Relaxed structures: BiAlO3

In BiAlO3, every Al atom was replaced by Sc, Mn or Ru. Each began in the structure of BiAlO3, and the atoms and the lattice relaxed within its symmetry.

BiRuO3 (R3m), held on the lattice of BiAlO3, spin-polarized, relaxed in PBE (VASP):
{"group": "R3m", "cell": {"a": 5.416, "c": 6.804}, "sites": [["Bi", "3a", 0, 0, 0.4945], ["O", "9b", 0.0277, 0.5138, 0.4258], ["Ru", "3a", 0, 0, 0.9554]]}
